Relaxed structures: Zr2IrCo

In Zr2IrCo, every Ir atom was replaced by Ru, Rh or Os. Each began in the structure of Zr2IrCo, and the atoms and the lattice relaxed within its symmetry.

Zr2IrCo (R-3m), spin-polarized, relaxed in r2SCAN:
{"group": "R-3m", "cell": {"a": 4.607, "c": 11.299}, "sites": [["Co", "3a", 0, 0, 0], ["Ir", "3b", 0, 0, 0.5], ["Zr", "6c", 0, 0, 0.2498]]}

Zr2IrCo (started in R-3m), spin-polarized, relaxed in HSE06:
{"group": "Fm-3m", "cell": {"a": 6.53}, "sites": [["Co", "4a", 0, 0, 0], ["Ir", "4b", 0, 0, 0.5], ["Zr", "8c", 0.25, 0.25, 0.25]]}

Zr2RuCo (R-3m), spin-polarized, not the ground state, relaxed in PBEsol:
{"group": "R-3m", "cell": {"a": 4.52, "c": 11.043}, "sites": [["Co", "3a", 0, 0, 0], ["Ru", "3b", 0, 0, 0.5], ["Zr", "6c", 0, 0, 0.2498]]}

Zr2RuCo (R-3m), spin-polarized, not the ground state, relaxed in HSE06:
{"group": "R-3m", "cell": {"a": 4.597, "c": 11.232}, "sites": [["Co", "3a", 0, 0, 0], ["Ru", "3b", 0, 0, 0.5], ["Zr", "6c", 0, 0, 0.2497]]}

Zr2RhCo (R-3m), spin-polarized, relaxed in PBEsol:
{"group": "R-3m", "cell": {"a": 4.534, "c": 11.1}, "sites": [["Co", "3a", 0, 0, 0], ["Rh", "3b", 0, 0, 0.5], ["Zr", "6c", 0, 0, 0.2498]]}

Zr2RhCo (R-3m), spin-polarized, relaxed in HSE06:
{"group": "R-3m", "cell": {"a": 4.61, "c": 11.295}, "sites": [["Co", "3a", 0, 0, 0], ["Rh", "3b", 0, 0, 0.5], ["Zr", "6c", 0, 0, 0.2499]]}

Zr2OsCo (R-3m), spin-polarized, not the ground state, relaxed in r2SCAN:
{"group": "R-3m", "cell": {"a": 4.597, "c": 11.258}, "sites": [["Co", "3a", 0, 0, 0], ["Os", "3b", 0, 0, 0.5], ["Zr", "6c", 0, 0, 0.2495]]}

Zr2OsCo (R-3m), spin-polarized, not the ground state, relaxed in HSE06:
{"group": "R-3m", "cell": {"a": 4.606, "c": 11.28}, "sites": [["Co", "3a", 0, 0, 0], ["Os", "3b", 0, 0, 0.5], ["Zr", "6c", 0, 0, 0.2496]]}
